Relaxed structures: PbSnS2

In PbSnS2, every S atom was replaced by Se or Te. Each began in the structure of PbSnS2, and the atoms and the lattice relaxed within its symmetry.

PbSnSe2 (R-3m), held on the lattice of PbSnS2, relaxed in PBE (VASP):
{"group": "R-3m", "cell": {"a": 4.192, "c": 20.535}, "sites": [["Pb", "3a", 0, 0, 0], ["Se", "6c", 0, 0, 0.247], ["Sn", "3b", 0, 0, 0.5]]}
